Relaxed structures: AgZnPO4

Films of AgZnPO4 with (100) faces were cut to different thicknesses. Each has the bulk's composition, and bare surfaces. Indices refer to the conventional cell of the ordered crystal (I-4). The in-plane lattice was held at the bulk's, and all atoms relaxed.

AgZnPO4 (I-4), relaxed in HSE06:
{"group": "I-4", "cell": {"a": 5.157, "c": 7.609}, "sites": [["Ag", "2a", 0, 0, 0], ["O", "8g", 0.1339, 0.293, 0.3641], ["P", "2c", 0, 0.5, 0.25], ["Zn", "2b", 0, 0, 0.5]]}

The (100) surface of AgZnPO4 (I-4), 5.1 Å film, relaxed in HSE06:
14
Lattice="7.604 0 0 0 5.1582 0 0 0 17.6799" pbc="T T F"
O 2.586 4.361 6.457
O 1.017 1.135 6.909
Ag 3.587 2.598 7.288
P 1.872 0.005 7.504
Zn 0.417 2.511 8.013
O 0.965 4.255 8.403
O 2.864 0.718 8.492
O 6.666 1.861 9.188
O 4.767 3.482 9.276
Zn 4.219 0.068 9.667
P 5.674 2.574 10.176
Ag 7.389 5.139 10.392
O 4.819 1.444 10.771
O 6.388 3.376 11.223

The (100) surface of AgZnPO4 (I-4), 5.1 Å film, relaxed in PBEsol:
14
Lattice="7.5211 0 0 0 5.1078 0 0 0 17.6799" pbc="T T F"
O 2.58 4.298 6.415
O 0.967 1.092 6.876
Ag 3.433 2.6 7.404
P 1.866 5.097 7.482
Zn 0.468 2.46 8.024
O 0.982 4.194 8.432
O 2.866 0.73 8.47
O 6.627 1.824 9.21
O 4.743 3.468 9.248
Zn 4.228 0.094 9.656
P 5.627 2.564 10.198
Ag 7.194 5.062 10.276
O 4.727 1.461 10.804
O 6.341 3.364 11.265

The (100) surface of AgZnPO4 (I-4), 5.1 Å film, relaxed in r2SCAN:
14
Lattice="7.5127 0 0 0 5.1404 0 0 0 17.6799" pbc="T T F"
O 2.728 4.394 6.532
O 1.049 1.123 6.839
Ag 3.508 2.564 7.443
P 1.87 0.004 7.509
Zn 0.38 2.462 7.941
O 0.892 4.21 8.301
O 2.72 0.731 8.628
O 6.476 1.839 9.052
O 4.649 3.501 9.379
Zn 4.136 0.108 9.738
Ag 7.264 0.006 10.237
P 5.626 2.566 10.171
O 4.805 1.447 10.841
O 6.485 3.316 11.148

The (100) surface of AgZnPO4 (I-4), 7.7 Å film, relaxed in HSE06:
21
Lattice="7.604 0 0 0 5.1582 0 0 0 20.2338" pbc="T T F"
O 2.757 4.348 6.541
O 1.062 1.056 6.822
Ag 3.64 2.566 7.487
P 1.911 5.125 7.504
Zn 0.381 2.436 7.86
O 0.938 4.168 8.288
O 2.751 0.707 8.6
O 6.546 1.915 9.029
O 4.817 3.657 9.443
Zn 3.758 0 10.117
Ag 7.501 0 10.117
P 5.668 2.579 10.117
O 4.817 1.501 10.791
O 6.546 3.243 11.205
O 2.751 4.451 11.634
O 0.938 0.99 11.945
Zn 0.381 2.722 12.374
P 1.911 0.034 12.73
Ag 3.64 2.592 12.747
O 1.062 4.102 13.412
O 2.757 0.81 13.692

The (100) surface of AgZnPO4 (I-4), 7.7 Å film, relaxed in PBEsol:
21
Lattice="7.5211 0 0 0 5.1078 0 0 0 20.2338" pbc="T T F"
O 2.757 4.273 6.539
O 1.047 1.035 6.773
P 1.894 5.063 7.493
Ag 3.473 2.56 7.636
Zn 0.416 2.382 7.873
O 0.899 4.124 8.301
O 2.721 0.709 8.617
O 6.5 1.854 9.03
O 4.774 3.628 9.412
Zn 3.74 0 10.117
Ag 7.474 0 10.117
P 5.631 2.554 10.117
O 4.774 1.48 10.821
O 6.5 3.254 11.204
O 2.721 4.398 11.617
O 0.899 0.984 11.933
Zn 0.416 2.726 12.361
Ag 3.473 2.547 12.598
P 1.894 0.045 12.741
O 1.047 4.073 13.46
O 2.757 0.835 13.695

The (100) surface of AgZnPO4 (I-4), 7.7 Å film, relaxed in r2SCAN:
21
Lattice="7.5127 0 0 0 5.1404 0 0 0 20.2338" pbc="T T F"
O 2.77 4.337 6.553
O 1.046 1.044 6.785
P 1.889 5.105 7.493
Ag 3.551 2.56 7.576
Zn 0.4 2.409 7.854
O 0.904 4.148 8.272
O 2.689 0.716 8.623
O 6.48 1.897 9.026
O 4.758 3.652 9.438
Zn 3.709 0 10.117
Ag 7.442 0 10.117
P 5.61 2.57 10.117
O 4.758 1.489 10.795
O 6.48 3.244 11.208
O 2.689 4.424 11.611
O 0.904 0.992 11.962
Zn 0.4 2.732 12.38
P 1.889 0.036 12.741
Ag 3.551 2.581 12.658
O 1.046 4.097 13.449
O 2.77 0.803 13.68

The (100) surface of AgZnPO4 (I-4), 7.7 Å film, relaxed in r2SCAN+rVV10:
21
Lattice="7.458 0 0 0 5.1225 0 0 0 20.2338" pbc="T T F"
O 2.777 4.322 6.566
O 1.021 1.018 6.775
P 1.876 5.079 7.495
Ag 3.54 2.54 7.584
Zn 0.401 2.381 7.857
O 0.903 4.116 8.279
O 2.652 0.726 8.631
O 6.427 1.878 9.029
O 4.713 3.64 9.43
Zn 3.67 0 10.117
Ag 7.403 0 10.117
P 5.563 2.561 10.117
O 4.713 1.483 10.803
O 6.427 3.245 11.205
O 2.652 4.397 11.603
O 0.903 1.007 11.955
Zn 0.401 2.741 12.376
Ag 3.54 2.582 12.65
P 1.876 0.044 12.739
O 1.021 4.105 13.459
O 2.777 0.801 13.668

The (100) surface of AgZnPO4 (I-4), 10.2 Å film, relaxed in HSE06:
28
Lattice="7.604 0 0 0 5.1582 0 0 0 22.7877" pbc="T T F"
O 2.728 4.348 6.519
O 1.067 1.08 6.819
Ag 3.639 2.57 7.44
P 1.904 5.136 7.491
Zn 0.392 2.456 7.87
O 0.931 4.195 8.293
O 2.771 0.709 8.574
O 6.559 1.892 9.017
O 4.806 3.622 9.417
P 5.688 2.571 10.098
Zn 3.779 5.148 10.067
Ag 7.559 0.014 10.194
O 4.845 1.476 10.78
O 6.561 3.248 11.172
O 2.759 4.489 11.616
O 1.043 1.103 12.008
Ag 3.757 2.565 12.594
P 1.886 0.008 12.689
Zn 7.581 2.59 12.721
O 1.004 4.115 13.37
O 2.757 0.687 13.77
O 6.573 1.87 14.214
O 4.733 3.542 14.494
Zn 4.194 0.123 14.917
Ag 7.441 0.009 15.348
P 5.706 2.601 15.296
O 4.869 1.499 15.969
O 6.53 3.389 16.269

The (100) surface of AgZnPO4 (I-4), 10.2 Å film, relaxed in PBEsol:
28
Lattice="7.5211 0 0 0 5.1078 0 0 0 22.7877" pbc="T T F"
O 2.717 4.275 6.524
O 1.035 1.055 6.786
P 1.878 5.074 7.493
Ag 3.465 2.571 7.604
Zn 0.424 2.406 7.894
O 0.892 4.151 8.326
O 2.738 0.716 8.597
O 6.511 1.832 9.035
O 4.782 3.612 9.386
P 5.647 2.555 10.106
Zn 3.753 5.097 10.078
Ag 7.508 0.023 10.198
O 4.783 1.472 10.813
O 6.515 3.258 11.184
O 2.754 4.404 11.603
O 1.022 1.082 11.975
Ag 3.747 2.53 12.59
Zn 7.513 2.565 12.71
P 1.886 5.107 12.681
O 1.021 4.049 13.402
O 2.75 0.722 13.753
O 6.499 1.838 14.19
O 4.653 3.511 14.462
Zn 4.185 0.148 14.893
Ag 7.226 5.091 15.183
P 5.639 2.587 15.295
O 4.795 1.498 16.002
O 6.477 3.387 16.264

The (100) surface of AgZnPO4 (I-4), 10.2 Å film, relaxed in r2SCAN:
28
Lattice="7.5127 0 0 0 5.1404 0 0 0 22.7877" pbc="T T F"
O 2.745 4.337 6.543
O 1.05 1.065 6.788
Ag 3.546 2.558 7.54
P 1.879 5.113 7.491
Zn 0.404 2.428 7.861
O 0.89 4.172 8.28
O 2.7 0.717 8.613
O 6.473 1.87 8.998
O 4.753 3.631 9.41
P 5.628 2.569 10.091
Zn 3.733 5.136 10.08
Ag 7.489 0.032 10.183
O 4.783 1.481 10.79
O 6.515 3.248 11.155
O 2.759 4.463 11.633
O 1.027 1.089 11.997
Ag 3.733 2.538 12.605
P 1.872 0.001 12.697
Zn 7.489 2.574 12.708
O 0.997 4.08 13.377
O 2.717 0.7 13.789
O 6.456 1.853 14.175
O 4.647 3.539 14.508
Zn 4.16 0.142 14.926
Ag 7.303 0.012 15.248
P 5.635 2.598 15.297
O 4.806 1.505 16
O 6.501 3.374 16.245

The (100) surface of AgZnPO4 (I-4), 10.2 Å film, relaxed in r2SCAN+rVV10:
28
Lattice="7.458 0 0 0 5.1225 0 0 0 22.7877" pbc="T T F"
O 2.765 4.327 6.57
O 1.035 1.044 6.777
P 1.868 5.09 7.498
Ag 3.534 2.536 7.563
Zn 0.398 2.401 7.86
O 0.882 4.141 8.28
O 2.651 0.729 8.638
O 6.406 1.85 8.986
O 4.715 3.631 9.409
Zn 3.697 0.003 10.089
P 5.584 2.564 10.087
Ag 7.442 0.04 10.172
O 4.742 1.485 10.802
O 6.486 3.241 11.138
O 2.757 4.442 11.65
O 1.013 1.077 11.985
Ag 3.713 2.521 12.616
Zn 7.426 2.558 12.699
P 1.855 5.12 12.701
O 0.986 4.053 13.378
O 2.677 0.711 13.801
O 6.38 1.832 14.15
O 4.611 3.543 14.508
Zn 4.127 0.16 14.928
Ag 7.263 0.025 15.225
P 5.597 2.594 15.289
O 4.765 1.517 16.011
O 6.494 3.357 16.217

The (100) surface of AgZnPO4 (I-4), 12.8 Å film, relaxed in HSE06:
35
Lattice="7.604 0 0 0 5.1582 0 0 0 25.3416" pbc="T T F"
O 2.736 4.35 6.508
O 1.064 1.074 6.805
Ag 3.637 2.568 7.433
P 1.905 5.133 7.478
Zn 0.386 2.45 7.854
O 0.933 4.187 8.275
O 2.764 0.71 8.565
O 6.549 1.891 9.001
O 4.82 3.643 9.395
P 5.683 2.58 10.08
Zn 3.784 5.157 10.059
Ag 7.557 0.017 10.16
O 4.828 1.502 10.768
O 6.566 3.251 11.151
O 2.774 4.471 11.6
O 1.037 1.072 11.988
P 1.911 0 12.671
Ag 3.812 2.579 12.671
Zn 7.596 2.579 12.671
O 1.037 4.086 13.353
O 2.774 0.687 13.742
O 6.566 1.907 14.19
O 4.828 3.656 14.573
Ag 7.557 5.142 15.181
Zn 3.784 0.001 15.283
P 5.683 2.578 15.262
O 4.82 1.515 15.947
O 6.549 3.267 16.34
O 2.764 4.449 16.777
O 0.933 0.971 17.066
Zn 0.386 2.708 17.488
P 1.905 0.025 17.863
Ag 3.637 2.59 17.908
O 1.064 4.084 18.537
O 2.736 0.808 18.834

The (100) surface of AgZnPO4 (I-4), 12.8 Å film, relaxed in PBEsol:
35
Lattice="7.5211 0 0 0 5.1078 0 0 0 25.3416" pbc="T T F"
O 2.724 4.277 6.53
O 1.028 1.047 6.785
P 1.876 5.07 7.495
Ag 3.461 2.568 7.612
Zn 0.414 2.398 7.892
O 0.892 4.14 8.323
O 2.725 0.718 8.605
O 6.49 1.83 9.026
O 4.791 3.637 9.376
Zn 3.756 0.003 10.083
P 5.636 2.566 10.098
Ag 7.501 0.033 10.179
O 4.759 1.504 10.816
O 6.521 3.263 11.169
O 2.769 4.387 11.602
O 1.036 1.069 11.954
P 1.908 0 12.671
Zn 0.003 2.554 12.671
Ag 3.79 2.554 12.671
O 1.036 4.038 13.387
O 2.769 0.721 13.739
O 6.521 1.845 14.172
O 4.759 3.604 14.526
P 5.636 2.541 15.243
Ag 7.501 5.075 15.163
Zn 3.756 5.105 15.258
O 4.791 1.471 15.965
O 6.49 3.278 16.316
O 2.725 4.39 16.737
O 0.892 0.968 17.019
Zn 0.414 2.71 17.45
Ag 3.461 2.54 17.729
P 1.876 0.037 17.846
O 1.028 4.061 18.556
O 2.724 0.831 18.811

The (100) surface of AgZnPO4 (I-4), 12.8 Å film, relaxed in r2SCAN:
35
Lattice="7.5127 0 0 0 5.1404 0 0 0 25.3416" pbc="T T F"
O 2.748 4.337 6.534
O 1.041 1.056 6.777
Ag 3.542 2.56 7.54
P 1.877 5.11 7.479
Zn 0.398 2.42 7.852
O 0.893 4.163 8.268
O 2.692 0.719 8.602
O 6.467 1.869 8.996
O 4.773 3.656 9.391
Zn 3.737 0.007 10.069
P 5.622 2.58 10.081
Ag 7.482 0.029 10.157
O 4.757 1.511 10.781
O 6.513 3.25 11.15
O 2.756 4.44 11.601
O 1.027 1.071 11.974
P 1.896 0 12.671
Ag 3.778 2.57 12.671
Zn 7.512 2.57 12.671
O 1.027 4.069 13.367
O 2.756 0.701 13.741
O 6.513 1.89 14.191
O 4.757 3.63 14.561
Ag 7.482 5.111 15.185
P 5.622 2.561 15.26
Zn 3.737 5.134 15.273
O 4.773 1.484 15.95
O 6.467 3.271 16.346
O 2.692 4.422 16.739
O 0.893 0.978 17.074
Zn 0.398 2.72 17.49
Ag 3.542 2.58 17.802
P 1.877 0.031 17.862
O 1.041 4.084 18.565
O 2.748 0.803 18.808

The (100) surface of AgZnPO4 (I-4), 12.8 Å film, relaxed in r2SCAN+rVV10:
35
Lattice="7.458 0 0 0 5.1225 0 0 0 25.3416" pbc="T T F"
O 2.765 4.33 6.559
O 1.023 1.037 6.771
P 1.866 5.089 7.489
Ag 3.531 2.544 7.563
Zn 0.397 2.397 7.858
O 0.89 4.134 8.275
O 2.65 0.734 8.624
O 6.409 1.852 8.997
O 4.737 3.654 9.393
Zn 3.701 0.013 10.077
P 5.579 2.575 10.086
Ag 7.433 0.033 10.154
O 4.714 1.512 10.795
O 6.475 3.247 11.148
O 2.734 4.414 11.603
O 1.015 1.068 11.966
P 1.879 0 12.671
Ag 3.749 2.561 12.671
Zn 7.453 2.561 12.671
O 1.015 4.054 13.376
O 2.734 0.709 13.738
O 6.475 1.875 14.194
O 4.714 3.61 14.547
Ag 7.433 5.09 15.188
P 5.579 2.548 15.256
Zn 3.701 5.109 15.265
O 4.737 1.468 15.949
O 6.409 3.27 16.345
O 2.65 4.388 16.718
O 0.89 0.988 17.066
Zn 0.397 2.726 17.484
Ag 3.531 2.578 17.779
P 1.866 0.033 17.853
O 1.023 4.086 18.571
O 2.765 0.793 18.783
